Relaxed structures from a DFT study of interstitial Ta in GeO2 (P3121)

They can include metastable forms and reference structures, such as a clean host or a free molecule. Learned potentials proposed many of the starting structures, and made any amorphous part.

A periodic cell (Ge24O48Ta, charge +4, atomic moments summing to 0.8 μB), relaxed in r2SCAN:
73
Lattice="-4.9875 -8.6387 0 -9.9751 0 0 0 0 -11.3487" pbc="T T T"
Ge -8.489 -6.124 -11.266
O -6.357 -0.44 -11.014
O -1.836 -0.31 -10.908
O -4.431 -4.791 -10.82
O -9.005 -4.525 -10.818
Ta -11.143 -7.397 -10.44
O -11.295 -2.911 -10.05
O -8.966 -7.375 -9.986
O -13.219 -7.342 -10.005
O -6.365 -2.993 -9.931
Ge -10.128 -4.078 -9.523
Ge -2.827 -0.104 -9.47
Ge -5.378 -4.328 -9.375
O -10.975 -5.655 -9.16
O -6.454 -5.679 -8.986
O -3.904 -1.384 -8.989
O -8.708 -1.305 -8.838
O -11.357 -8.003 -8.477
Ge -13.331 -8.275 -8.346
O -6.8 -8.279 -8.106
O -4.255 -4.026 -8.063
O -9.315 -3.938 -7.985
Ge -3.638 -2.441 -7.574
Ge -6.322 -6.688 -7.537
Ge -10.871 -6.519 -7.529
Ge -8.596 -2.43 -7.432
O -4.538 -6.891 -7.204
O -1.935 -2.6 -7.165
O -9.272 -6.828 -6.967
O -6.927 -2.763 -7.028
O -11.982 -5.922 -6.347
O -4.426 -1.739 -6.166
O -9.465 -1.615 -6.128
O -6.883 -6.004 -6.033
Ge -3.65 -6.209 -5.751
Ge -6.078 -2.031 -5.651
Ge -1.195 -1.867 -5.733
Ge -8.549 -6.169 -5.463
O -4.298 -4.674 -5.261
O -6.791 -0.434 -5.347
O -1.898 -0.313 -5.273
O -9.224 -4.587 -5.136
O -13.748 -7.309 -4.391
O -11.355 -2.888 -4.302
O -6.301 -3.028 -4.217
O -8.861 -7.271 -4.116
Ge -7.756 -0.047 -3.922
Ge -5.264 -4.384 -3.798
Ge -10.243 -4.123 -3.766
Ge -2.895 -0.098 -3.834
O -6.308 -5.746 -3.371
O -11.323 -5.48 -3.333
O -3.914 -1.438 -3.337
O -8.78 -1.327 -3.309
O -11.672 -8.238 -2.556
O -6.895 -8.406 -2.393
O -4.191 -4.122 -2.413
O -9.264 -3.914 -2.321
Ge -11.18 -6.647 -2.089
Ge -6.185 -6.86 -2.03
Ge -3.55 -2.53 -1.991
Ge -8.587 -2.34 -1.874
O -6.909 -2.656 -1.451
O -1.855 -2.65 -1.519
O -4.561 -7.18 -1.391
O -9.88 -6.903 -0.827
O -6.924 -6.082 -0.599
O -12.119 -6.256 -0.518
O -4.293 -1.963 -0.485
O -9.405 -1.609 -0.486
Ge -5.977 -2.156 -0.072
Ge -1.136 -1.843 -0.125
Ge -3.905 -6.329 -0.033

A periodic cell (Ge24O48Ta, charge +4, atomic moments summing to 0.8 μB), relaxed in r2SCAN:
73
Lattice="-4.9875 -8.6387 0 -9.9751 0 0 0 0 -11.3487" pbc="T T T"
O -4.771 -4.893 -10.971
O -6.762 -0.184 -10.889
O -1.698 -0.369 -10.842
O -8.796 -4.792 -10.58
Ta -6.641 -4.617 -10.459
O -11.251 -3.096 -10.088
O -8.91 -7.553 -10.003
O -5.935 -2.852 -10.011
O -13.884 -7.296 -9.925
Ge -3.908 -3.206 -9.946
Ge -12.784 -8.578 -9.425
Ge -2.698 -0.054 -9.428
Ge -10.147 -4.267 -9.349
O -11.129 -5.676 -9.064
O -8.68 -1.4 -9.016
O -6.532 -5.542 -8.932
O -3.594 -1.533 -8.934
O -3.95 -3.952 -8.303
O -11.734 -8.243 -8.065
O -6.756 -8.214 -8.039
O -9.126 -3.872 -7.998
Ge -11.066 -6.688 -7.587
Ge -6.172 -6.645 -7.496
Ge -8.528 -2.284 -7.475
Ge -3.465 -2.544 -7.325
O -4.474 -6.847 -7.159
O -9.382 -6.865 -7.125
O -6.85 -2.574 -7.052
O -1.763 -2.606 -6.974
O -11.929 -5.972 -6.231
O -6.964 -5.905 -6.129
O -4.364 -1.727 -6.089
O -9.33 -1.521 -6.106
Ge -13.583 -6.275 -5.718
Ge -8.655 -6.161 -5.674
Ge -6.066 -1.92 -5.614
Ge -10.978 -1.832 -5.56
O -4.238 -4.688 -5.24
O -9.297 -4.601 -5.177
O -6.644 -0.328 -5.151
O -1.748 -0.286 -5.158
O -13.816 -7.365 -4.336
O -8.877 -7.239 -4.292
O -6.265 -2.973 -4.209
O -11.232 -2.858 -4.146
Ge -7.872 -8.601 -3.852
Ge -10.297 -4.304 -3.76
Ge -5.229 -4.336 -3.823
Ge -7.763 -0.037 -3.824
O -11.427 -5.597 -3.353
O -6.337 -5.608 -3.279
O -8.647 -1.487 -3.32
O -3.92 -1.298 -3.334
O -4.234 -3.973 -2.393
O -11.876 -8.264 -2.327
O -6.991 -8.262 -2.334
O -9.295 -4.06 -2.296
Ge -6.166 -6.775 -2.003
Ge -11.328 -6.637 -1.95
Ge -3.556 -2.397 -2.026
Ge -8.596 -2.507 -1.901
O -4.559 -7.114 -1.418
O -9.642 -6.901 -1.44
O -1.935 -2.626 -1.409
O -7.049 -2.934 -0.99
O -7.067 -6.064 -0.501
O -12.12 -5.9 -0.533
O -4.396 -1.77 -0.51
O -9.357 -1.702 -0.516
Ge -11.03 -1.897 -0.071
Ge -6.118 -1.68 -0.1
Ge -8.81 -6.469 -0.013
Ge -3.763 -6.363 -0.048

A periodic cell (Ge24O48Ta, charge +4, atomic moments summing to 0.8 μB), relaxed in r2SCAN:
73
Lattice="-4.9875 -8.6387 0 -9.9751 0 0 0 0 -11.3487" pbc="T T T"
Ge -3.801 -6.285 -11.334
Ge -5.971 -1.849 -11.266
O -1.722 -0.349 -10.853
O -9.503 -5.068 -10.834
O -4.272 -4.69 -10.812
Ta -10.268 -7 -10.727
O -6.485 -0.182 -10.656
O -11.258 -2.956 -9.965
O -6.318 -3.024 -10.001
O -13.856 -7.373 -9.945
O -8.852 -7.654 -9.839
Ge -5.258 -4.329 -9.372
Ge -10.261 -4.23 -9.371
Ge -2.633 -0.228 -9.358
Ge -12.824 -8.635 -9.338
O -11.058 -5.856 -9.076
O -6.352 -5.657 -8.995
O -3.688 -1.561 -8.954
O -8.687 -1.469 -9.013
O -6.668 -8.339 -8.004
O -11.694 -8.249 -8.05
O -4.237 -4.055 -7.972
O -9.173 -4.007 -8.044
Ge -6.114 -6.719 -7.589
Ge -3.561 -2.507 -7.456
Ge -8.522 -2.435 -7.514
Ge -11.091 -6.736 -7.398
O -4.408 -6.885 -7.164
O -6.848 -2.676 -7.075
O -9.416 -6.913 -6.98
O -1.875 -2.763 -7.005
O -11.977 -5.823 -6.219
O -9.377 -1.672 -6.187
O -6.876 -6.057 -6.146
O -4.387 -1.674 -6.145
Ge -3.7 -6.095 -5.759
Ge -11.036 -1.958 -5.651
Ge -6.061 -1.917 -5.675
Ge -8.521 -6.268 -5.585
O -6.747 -0.311 -5.347
O -4.287 -4.543 -5.196
O -1.758 -0.404 -5.227
O -9.087 -4.671 -5.073
O -13.805 -7.176 -4.359
O -8.773 -7.32 -4.188
O -11.122 -2.928 -4.163
O -6.32 -2.868 -4.206
Ge -12.853 -8.603 -4.046
Ge -5.299 -4.246 -3.779
Ge -2.758 -0.074 -3.817
Ge -10.11 -4.275 -3.716
O -8.884 -1.302 -3.476
O -6.38 -5.572 -3.338
O -3.801 -1.395 -3.315
O -11.249 -5.529 -3.23
O -11.939 -8.337 -2.527
O -6.714 -8.334 -2.424
O -4.35 -3.958 -2.305
O -9.053 -3.853 -2.231
Ge -11.286 -6.801 -2.074
Ge -6.178 -6.723 -2.019
Ge -8.585 -2.084 -1.962
Ge -3.595 -2.421 -1.907
O -4.53 -6.939 -1.426
O -1.925 -2.704 -1.397
O -6.967 -2.472 -1.287
O -9.775 -7.186 -1.169
O -7.187 -6.062 -0.691
Ge -8.025 -4.538 -0.568
O -12.022 -6.283 -0.46
O -9.412 -1.627 -0.486
O -4.351 -1.62 -0.488
Ge -1.132 -1.898 -0.056

A periodic cell (Ge24O48Ta, charge +2, atomic moments summing to 0.8 μB), relaxed in r2SCAN:
73
Lattice="-4.9875 -8.6387 0 -9.9751 0 0 0 0 -11.3487" pbc="T T T"
O -7.382 -0.849 -11.023
O -4.276 -4.585 -10.902
O -9.182 -4.614 -10.849
Ta -9.148 -0.392 -10.416
O -1.165 -0.153 -10.398
O -13.463 -7.258 -10.126
Ge -11.12 -7.721 -10.016
O -8.617 -7.255 -9.991
O -11.415 -3.119 -9.967
O -6.391 -3.088 -9.936
Ge -10.241 -4.31 -9.463
Ge -5.248 -4.323 -9.433
Ge -7.534 -8.451 -9.276
O -3.602 -1.212 -9.072
O -11.071 -5.817 -8.968
O -6.12 -5.763 -8.933
O -9.018 -1.231 -8.806
O -11.367 -8.245 -8.266
O -4.207 -3.857 -8.102
O -9.275 -3.92 -8.044
O -6.759 -8.151 -7.742
Ge -3.576 -2.28 -7.644
Ge -8.674 -2.38 -7.457
Ge -10.925 -6.774 -7.4
Ge -5.992 -6.604 -7.374
O -6.966 -2.547 -7.148
O -1.906 -2.484 -7.134
O -9.229 -6.857 -6.984
O -4.318 -6.946 -6.995
O -4.457 -1.627 -6.259
O -11.812 -6.004 -6.112
O -6.819 -5.798 -6.042
O -9.444 -1.678 -6.049
Ge -6.102 -1.949 -5.721
Ge -1.18 -1.865 -5.651
Ge -13.471 -6.283 -5.579
Ge -8.478 -6.167 -5.54
O -4.171 -4.714 -5.165
O -9.175 -4.606 -5.119
O -6.751 -0.411 -5.145
O -1.752 -0.314 -5.059
O -6.344 -3.08 -4.381
O -11.441 -3.021 -4.349
O -13.717 -7.327 -4.181
O -8.776 -7.256 -4.181
Ge -5.362 -4.454 -3.895
Ge -10.388 -4.333 -3.869
Ge -7.732 -0.066 -3.718
Ge -2.852 -0.034 -3.712
O -11.317 -5.772 -3.465
O -6.288 -5.875 -3.396
O -3.957 -1.364 -3.366
O -8.873 -1.31 -3.194
O -4.52 -4.071 -2.383
O -11.715 -8.303 -2.31
O -9.593 -3.981 -2.328
O -6.898 -8.371 -2.225
Ge -11.068 -6.692 -1.99
Ge -3.852 -2.489 -2.009
Ge -6.142 -6.811 -1.914
Ge -8.839 -2.479 -1.889
O -2.186 -2.857 -1.545
O -9.432 -6.9 -1.372
O -7.216 -2.97 -1.432
O -4.535 -7.187 -1.215
O -11.958 -5.835 -0.699
O -4.719 -1.755 -0.628
O -6.873 -5.95 -0.55
O -9.778 -1.744 -0.487
Ge -3.623 -6.075 -0.157
Ge -8.536 -6.149 -0.052
Ge -6.327 -2.228 -0.117
Ge -1.687 -2.029 -0.029

A periodic cell (Ge24O48Ta, charge +5), relaxed in HSE06:
73
Lattice="-4.9875 -8.6387 0 -9.9751 0 0 0 0 -11.3487" pbc="T T T"
Ge -1.154 -1.906 -11.33
O -9.405 -4.763 -10.975
O -6.952 -0.357 -11
O -1.804 -0.353 -10.912
O -3.809 -4.825 -10.545
O -8.854 -7.256 -9.967
O -11.26 -2.917 -9.884
O -6.474 -2.724 -9.881
Ge -7.768 -8.544 -9.555
Ge -10.221 -4.249 -9.572
O -13.517 -7.261 -9.504
Ge -7.614 -0.15 -9.428
O -11.393 -5.56 -8.98
Ta -3.484 -5.584 -8.867
O -3.712 -1.225 -8.907
O -5.978 -5.372 -8.838
O -8.735 -1.286 -8.774
Ge -5.945 -3.635 -8.57
O -11.37 -8.4 -8.242
O -6.705 -8.11 -8.218
O -9.132 -4.016 -8.216
O -4.215 -3.72 -8.06
Ge -10.919 -6.841 -7.678
Ge -6.273 -6.609 -7.559
Ge -8.659 -2.486 -7.536
Ge -3.391 -2.17 -7.515
O -4.536 -6.506 -7.177
O -6.829 -2.874 -7.153
O -9.366 -6.888 -7.024
O -1.808 -2.619 -7.042
O -12.236 -6.017 -6.799
O -4.378 -1.705 -6.168
O -6.976 -5.96 -6.144
O -9.323 -1.923 -6.065
Ge -13.558 -6.332 -5.646
Ge -8.594 -6.277 -5.553
Ge -5.947 -2.082 -5.595
Ge -11.003 -2.028 -5.566
O -6.832 -0.653 -5.292
O -9.216 -4.723 -5.16
O -1.71 -0.485 -5.169
O -4.015 -4.826 -4.917
O -13.776 -7.598 -4.534
O -8.74 -7.448 -4.295
O -11.298 -3.099 -4.246
O -6.089 -3.135 -4.24
Ge -7.794 -0.246 -3.87
Ge -10.252 -4.407 -3.786
Ge -2.724 -0.121 -3.793
Ge -5.193 -4.507 -3.676
O -11.202 -5.858 -3.581
O -6.291 -5.751 -3.275
O -8.826 -1.509 -3.309
O -3.763 -1.46 -3.291
O -11.801 -8.376 -2.535
O -6.756 -8.374 -2.385
O -9.34 -4.069 -2.35
Ge -11.134 -6.829 -2.124
O -4.224 -4.087 -2.109
Ge -6.259 -6.803 -1.859
Ge -8.704 -2.518 -1.883
Ge -3.639 -2.317 -1.801
O -9.581 -7.113 -1.416
O -7.043 -2.744 -1.375
O -4.593 -6.788 -1.318
O -2.066 -2.71 -1.238
O -11.986 -5.857 -0.929
Ge -3.661 -5.422 -0.869
O -7.122 -6.076 -0.552
O -9.491 -1.787 -0.505
O -4.581 -1.751 -0.471
Ge -8.775 -6.315 -0.106
Ge -6.263 -1.898 -0.094

A periodic cell (Ge24O48Ta, charge +4, net moment 1 μB), relaxed in HSE06:
73
Lattice="-4.9875 -8.6387 0 -9.9751 0 0 0 0 -11.3487" pbc="T T T"
Ge -13.628 -6.409 -11.292
Ge -6.012 -1.892 -11.301
Ge -1.153 -1.907 -11.34
Ta -10.165 -6.8 -11.007
O -1.829 -0.42 -10.786
O -9.325 -5.015 -10.744
O -4.151 -4.853 -10.711
O -6.529 -0.344 -10.665
O -6.36 -3.367 -10.3
O -13.906 -7.547 -9.998
O -11.243 -3.034 -9.99
O -9.058 -7.707 -9.859
Ge -5.22 -4.504 -9.387
Ge -2.831 -0.209 -9.387
Ge -7.813 -0.08 -9.397
Ge -10.25 -4.248 -9.332
O -11.01 -5.833 -9.066
O -3.79 -1.591 -8.971
O -8.629 -1.547 -9.018
O -6.377 -5.708 -8.928
O -11.822 -8.246 -8.051
O -6.88 -8.329 -8.027
O -9.241 -3.976 -7.984
O -4.361 -4.023 -7.979
Ge -6.223 -6.796 -7.552
Ge -11.182 -6.745 -7.502
Ge -3.668 -2.499 -7.488
Ge -8.592 -2.417 -7.492
O -4.561 -6.932 -7.077
O -6.955 -2.691 -7.029
O -2.002 -2.689 -7.021
O -9.591 -6.991 -6.862
O -12.085 -5.841 -6.353
O -4.476 -1.715 -6.168
O -9.504 -1.649 -6.235
O -7.021 -6.179 -6.118
Ge -3.733 -6.139 -5.764
Ge -6.129 -1.93 -5.691
Ge -1.167 -1.91 -5.71
Ge -8.663 -6.195 -5.648
O -6.833 -0.365 -5.384
O -4.335 -4.606 -5.221
O -1.817 -0.363 -5.192
O -9.092 -4.617 -5.114
O -13.699 -7.157 -4.347
O -11.194 -2.891 -4.256
O -6.283 -2.865 -4.227
O -8.857 -7.312 -4.118
Ge -12.73 -8.531 -3.985
Ge -5.271 -4.218 -3.809
Ge -10.119 -4.148 -3.781
Ge -2.639 -0.037 -3.72
O -10.981 -5.586 -3.306
O -6.291 -5.533 -3.284
O -8.811 -1.074 -3.293
O -3.757 -1.228 -3.177
Ge -10.261 -7.09 -2.902
O -11.474 -8.287 -2.765
O -6.683 -8.138 -2.384
O -4.301 -3.876 -2.389
O -9.135 -3.722 -2.379
Ge -6.012 -6.598 -1.944
Ge -3.579 -2.393 -1.886
Ge -8.673 -2.094 -1.934
O -4.389 -6.907 -1.424
O -1.936 -2.61 -1.378
O -9.452 -7.109 -1.341
O -7.045 -2.499 -1.278
O -6.859 -5.89 -0.55
O -4.406 -1.709 -0.485
O -9.471 -1.625 -0.468
Ge -7.661 -4.388 -0.26
O -11.899 -6.389 -0.214

A periodic cell (Ge24O48Ta, charge +3), relaxed in HSE06:
73
Lattice="-4.9875 -8.6387 0 -9.9751 0 0 0 0 -11.3487" pbc="T T T"
Ge -1.369 -2.185 -11.328
O -7.395 -0.842 -11.004
O -4.31 -4.613 -10.87
O -9.164 -4.738 -10.777
O -1.315 -0.54 -10.539
Ta -9.105 -0.379 -10.443
O -8.576 -7.392 -10.064
O -13.523 -7.252 -10.092
O -11.383 -3.28 -10.012
Ge -11.072 -7.691 -9.92
O -6.392 -3.096 -9.939
Ge -10.177 -4.396 -9.408
Ge -5.277 -4.328 -9.423
Ge -7.575 -8.599 -9.322
O -3.63 -1.302 -9.029
O -11.023 -5.842 -8.882
O -6.15 -5.741 -8.94
O -9.052 -1.22 -8.855
O -11.36 -8.239 -8.221
O -4.264 -3.874 -8.101
O -9.276 -3.858 -8.048
O -6.64 -8.193 -7.945
Ge -3.635 -2.34 -7.594
Ge -8.711 -2.327 -7.464
Ge -6.022 -6.633 -7.437
Ge -10.951 -6.811 -7.315
O -7.04 -2.489 -7.109
O -1.988 -2.533 -7.092
O -4.38 -6.918 -6.982
O -9.28 -6.883 -6.912
O -4.52 -1.674 -6.259
O -11.882 -6.062 -6.096
O -6.852 -5.891 -6.108
O -9.533 -1.663 -6.108
Ge -6.142 -1.955 -5.704
Ge -1.227 -1.902 -5.657
Ge -13.537 -6.287 -5.582
Ge -8.475 -6.159 -5.543
O -4.137 -4.718 -5.119
O -9.179 -4.627 -5.115
O -6.738 -0.429 -5.114
O -1.834 -0.374 -5.115
O -6.3 -3.091 -4.385
O -11.385 -3.023 -4.338
O -13.719 -7.343 -4.21
O -8.678 -7.188 -4.157
Ge -10.363 -4.336 -3.875
Ge -5.248 -4.359 -3.836
Ge -7.796 -8.62 -3.735
Ge -7.714 -0.025 -3.735
O -11.277 -5.737 -3.421
O -6.129 -5.769 -3.315
O -3.937 -1.232 -3.293
O -8.791 -1.298 -3.201
O -9.583 -3.925 -2.352
O -4.4 -3.889 -2.377
O -6.809 -8.316 -2.312
O -11.756 -8.242 -2.321
Ge -11.1 -6.668 -1.972
Ge -8.727 -2.496 -1.979
Ge -6.109 -6.784 -1.921
Ge -3.898 -2.297 -1.936
O -7.165 -2.956 -1.41
O -2.256 -2.495 -1.369
O -9.499 -6.897 -1.339
O -4.578 -7.2 -1.1
O -12.021 -5.832 -0.711
O -6.919 -5.998 -0.584
O -4.787 -1.665 -0.564
O -9.654 -1.814 -0.517
Ge -8.538 -6.227 -0.06
Ge -3.638 -6.071 -0.112
Ge -6.344 -2.224 -0.074

A periodic cell (Ge24O48Ta, charge +2, net moment 1 μB), relaxed in HSE06:
73
Lattice="-4.9875 -8.6387 0 -9.9751 0 0 0 0 -11.3487" pbc="T T T"
O -9.865 -5.19 -11.004
O -1.777 -0.321 -10.877
O -6.679 -0.365 -10.814
Ta -11.628 -4.75 -10.391
O -3.627 -4.492 -10.357
O -10.989 -2.969 -10.161
O -13.85 -7.477 -10.004
O -8.842 -7.426 -9.978
Ge -8.625 -3.406 -9.969
O -6.073 -2.981 -10.036
Ge -7.719 -0.013 -9.462
Ge -7.723 -8.635 -9.44
Ge -5.021 -4.145 -9.284
O -6.069 -5.513 -9.04
O -8.56 -1.475 -8.937
O -3.612 -1.389 -8.901
O -11.49 -5.555 -8.786
O -8.883 -3.881 -8.239
O -11.777 -8.212 -8.065
O -6.698 -8.127 -8.146
O -4.295 -3.775 -7.77
Ge -6.093 -6.582 -7.639
Ge -11.189 -6.705 -7.453
Ge -8.448 -2.426 -7.388
Ge -3.527 -2.261 -7.385
O -9.508 -6.851 -7.122
O -4.459 -6.794 -7.103
O -1.885 -2.608 -6.973
O -6.788 -2.508 -6.943
O -7.006 -5.966 -6.291
O -11.987 -6.051 -6.07
O -9.373 -1.722 -6.128
O -4.364 -1.501 -6.067
Ge -8.619 -6.284 -5.727
Ge -3.694 -6.229 -5.647
Ge -11.008 -1.982 -5.59
Ge -5.99 -1.85 -5.538
O -9.248 -4.783 -5.112
O -1.671 -0.433 -5.145
O -6.678 -0.323 -5.078
O -4.246 -4.703 -5.048
O -13.91 -7.391 -4.376
O -8.802 -7.428 -4.423
O -11.191 -3.031 -4.218
O -6.221 -2.95 -4.208
Ge -2.827 -0.109 -3.892
Ge -7.872 -0.017 -3.851
Ge -10.211 -4.376 -3.723
Ge -5.31 -4.346 -3.722
O -3.736 -1.507 -3.383
O -8.769 -1.441 -3.431
O -6.401 -5.644 -3.33
O -11.323 -5.602 -3.165
O -6.994 -8.314 -2.415
O -12.088 -8.231 -2.343
O -4.377 -3.998 -2.272
O -9.225 -3.95 -2.338
Ge -6.344 -6.763 -2.001
Ge -8.588 -2.368 -1.98
Ge -11.316 -6.77 -1.896
Ge -3.652 -2.454 -1.935
O -4.71 -7.148 -1.517
O -9.731 -7.267 -1.408
O -6.984 -2.565 -1.345
O -2.07 -2.808 -1.236
O -9.509 -1.549 -0.72
O -7.248 -6.08 -0.649
O -4.43 -1.634 -0.604
O -12.258 -6.062 -0.494
Ge -1.143 -1.78 -0.158
Ge -8.827 -6.549 -0.12
Ge -6.047 -1.865 -0.057
Ge -4.151 -6.388 -0.022

A periodic cell (Ge24O48Ta, charge +1), relaxed in HSE06:
73
Lattice="-4.9875 -8.6387 0 -9.9751 0 0 0 0 -11.3487" pbc="T T T"
Ge -1.795 -1.966 -11.18
O -7.228 -0.829 -10.941
O -9.134 -4.742 -10.771
O -4.258 -4.66 -10.818
Ta -9.062 -0.383 -10.325
O -5.772 -8.287 -10.187
O -8.496 -7.442 -10.16
O -13.226 -7.26 -10.23
Ge -11.106 -7.761 -10.074
O -11.344 -3.204 -9.973
O -6.339 -3.145 -9.946
Ge -2.452 -0.04 -9.511
Ge -10.202 -4.369 -9.448
Ge -5.243 -4.366 -9.388
O -3.678 -1.255 -9.022
O -11.074 -5.801 -8.934
O -6.188 -5.718 -8.883
O -8.976 -1.291 -8.76
O -11.412 -8.247 -8.325
O -4.238 -3.855 -8.079
O -9.281 -3.937 -8.035
O -6.953 -8.222 -7.868
Ge -3.643 -2.281 -7.617
Ge -6.156 -6.74 -7.464
Ge -11.011 -6.807 -7.443
Ge -8.701 -2.426 -7.432
O -7.026 -2.569 -7.065
O -2.005 -2.506 -7.074
O -4.5 -7.043 -7.015
O -9.382 -6.866 -6.9
O -11.977 -6.125 -6.197
O -4.526 -1.673 -6.237
O -6.917 -5.95 -6.105
O -9.511 -1.764 -6.056
Ge -13.612 -6.365 -5.667
Ge -6.141 -1.97 -5.684
Ge -1.224 -1.909 -5.647
Ge -8.541 -6.2 -5.537
O -4.22 -4.795 -5.205
O -6.788 -0.473 -5.081
O -9.139 -4.636 -5.05
O -1.747 -0.372 -5.044
O -11.414 -3.051 -4.35
O -6.292 -3.096 -4.363
O -13.744 -7.367 -4.248
O -8.732 -7.287 -4.188
Ge -5.293 -4.43 -3.894
Ge -10.333 -4.292 -3.828
Ge -7.749 -0.03 -3.698
Ge -2.786 -0.008 -3.698
O -11.219 -5.738 -3.472
O -6.229 -5.802 -3.383
O -3.85 -1.324 -3.297
O -8.846 -1.246 -3.094
O -4.404 -4.011 -2.45
O -6.819 -8.283 -2.266
O -11.733 -8.208 -2.338
O -9.616 -3.846 -2.302
Ge -11.051 -6.639 -2.002
Ge -3.799 -2.456 -1.978
Ge -6.102 -6.733 -1.925
Ge -8.86 -2.39 -1.794
O -9.433 -6.837 -1.414
O -7.266 -2.912 -1.351
O -2.209 -2.754 -1.357
O -4.488 -7.025 -1.293
O -11.955 -5.753 -0.782
O -6.907 -5.905 -0.627
O -4.742 -1.804 -0.645
O -9.746 -1.65 -0.382
Ge -3.559 -6.057 -0.167
Ge -8.509 -6.227 -0.062
Ge -6.31 -2.244 -0.07

A periodic cell (Ge24O48Ta, charge +5), relaxed in DD-RSH-CAM:
73
Lattice="-4.9875 -8.6387 0 -9.9751 0 0 0 0 -11.3487" pbc="T T T"
Ge -1.186 -1.927 -11.329
O -9.46 -4.832 -10.94
O -6.949 -0.376 -10.944
O -1.83 -0.401 -10.893
O -3.791 -4.86 -10.546
O -8.839 -7.292 -9.998
O -11.234 -2.927 -9.9
O -6.41 -2.745 -9.898
Ge -7.754 -8.538 -9.555
Ge -10.226 -4.249 -9.562
O -13.474 -7.246 -9.444
Ge -7.574 -0.112 -9.391
Ta -3.483 -5.559 -8.864
O -11.397 -5.513 -8.929
O -3.66 -1.192 -8.858
O -5.95 -5.329 -8.812
O -8.626 -1.272 -8.727
Ge -5.922 -3.616 -8.567
O -6.691 -8.034 -8.276
O -9.127 -3.966 -8.255
O -11.339 -8.323 -8.247
O -4.205 -3.685 -8.09
Ge -10.93 -6.786 -7.653
Ge -6.258 -6.575 -7.582
Ge -8.631 -2.487 -7.539
Ge -3.394 -2.168 -7.507
O -4.551 -6.449 -7.176
O -6.821 -2.879 -7.163
O -9.401 -6.793 -6.995
O -1.842 -2.617 -7.015
O -12.26 -6.035 -6.791
O -6.982 -5.995 -6.176
O -4.415 -1.751 -6.202
O -9.343 -1.972 -6.099
Ge -13.573 -6.346 -5.667
Ge -10.993 -2.072 -5.573
Ge -5.953 -2.122 -5.605
Ge -8.566 -6.29 -5.548
O -6.851 -0.736 -5.281
O -9.118 -4.754 -5.083
O -1.691 -0.564 -5.131
O -4.011 -4.899 -4.867
O -13.742 -7.649 -4.626
O -8.679 -7.497 -4.351
O -11.236 -3.158 -4.288
O -6.021 -3.161 -4.263
Ge -7.799 -0.262 -3.901
Ge -10.194 -4.419 -3.777
Ge -2.697 -0.146 -3.794
Ge -5.174 -4.517 -3.663
O -11.12 -5.857 -3.578
O -6.275 -5.727 -3.251
O -8.805 -1.497 -3.296
O -3.711 -1.465 -3.264
O -11.839 -8.327 -2.598
O -6.765 -8.328 -2.411
O -9.352 -4.019 -2.342
Ge -11.162 -6.821 -2.147
O -4.235 -4.08 -2.111
Ge -6.298 -6.779 -1.864
Ge -8.729 -2.488 -1.88
Ge -3.667 -2.323 -1.797
O -9.662 -7.111 -1.384
O -4.672 -6.717 -1.283
O -7.102 -2.688 -1.335
O -2.136 -2.715 -1.184
O -12.051 -5.86 -1.009
Ge -3.689 -5.404 -0.876
O -7.211 -6.099 -0.598
O -9.559 -1.795 -0.541
O -4.641 -1.763 -0.519
Ge -8.824 -6.345 -0.105
Ge -6.285 -1.89 -0.077

A periodic cell (Ge24O48Ta, charge +3), relaxed in DD-RSH-CAM:
73
Lattice="-4.9875 -8.6387 0 -9.9751 0 0 0 0 -11.3487" pbc="T T T"
Ge -1.34 -2.179 -11.313
O -7.405 -0.883 -10.98
O -4.308 -4.68 -10.851
O -9.151 -4.81 -10.74
O -1.28 -0.58 -10.49
Ta -9.092 -0.418 -10.416
O -8.514 -7.433 -10.12
O -13.536 -7.301 -10.134
O -11.316 -3.304 -10.049
O -6.349 -3.118 -9.984
Ge -11.089 -7.675 -9.887
Ge -10.158 -4.419 -9.413
Ge -5.258 -4.324 -9.44
Ge -7.542 -8.6 -9.334
O -3.589 -1.271 -8.997
O -10.992 -5.844 -8.869
O -6.124 -5.694 -8.903
O -9.035 -1.239 -8.839
O -11.366 -8.19 -8.216
O -4.255 -3.818 -8.158
O -9.295 -3.835 -8.072
O -6.631 -8.137 -7.987
Ge -3.651 -2.318 -7.601
Ge -8.735 -2.337 -7.46
Ge -6.032 -6.609 -7.441
Ge -10.955 -6.781 -7.315
O -7.09 -2.471 -7.077
O -2.04 -2.515 -7.065
O -4.42 -6.879 -6.953
O -9.319 -6.85 -6.874
O -4.577 -1.691 -6.305
O -11.916 -6.095 -6.113
O -6.887 -5.915 -6.131
O -9.584 -1.708 -6.132
Ge -6.161 -1.971 -5.709
Ge -1.248 -1.934 -5.656
Ge -13.545 -6.296 -5.58
Ge -8.478 -6.16 -5.536
O -4.124 -4.755 -5.089
O -9.177 -4.662 -5.071
O -6.747 -0.485 -5.075
O -1.848 -0.436 -5.097
O -11.364 -3.065 -4.372
O -6.255 -3.119 -4.428
O -13.681 -7.367 -4.245
O -8.618 -7.197 -4.18
Ge -10.352 -4.339 -3.861
Ge -5.215 -4.345 -3.835
Ge -7.77 -8.616 -3.738
Ge -7.705 -0.027 -3.73
O -11.233 -5.727 -3.391
O -6.072 -5.735 -3.297
O -8.761 -1.271 -3.157
O -3.895 -1.192 -3.25
O -6.781 -8.27 -2.359
O -9.614 -3.859 -2.365
O -4.388 -3.82 -2.413
O -11.761 -8.209 -2.348
Ge -11.115 -6.665 -1.966
Ge -8.747 -2.47 -1.965
Ge -6.11 -6.758 -1.938
Ge -3.894 -2.262 -1.925
O -7.214 -2.93 -1.386
O -9.54 -6.868 -1.317
O -2.292 -2.431 -1.298
O -4.611 -7.161 -1.116
O -12.063 -5.88 -0.729
O -6.963 -6.006 -0.642
O -4.833 -1.679 -0.598
O -9.65 -1.802 -0.506
Ge -8.539 -6.26 -0.07
Ge -3.654 -6.111 -0.116
Ge -6.359 -2.23 -0.083
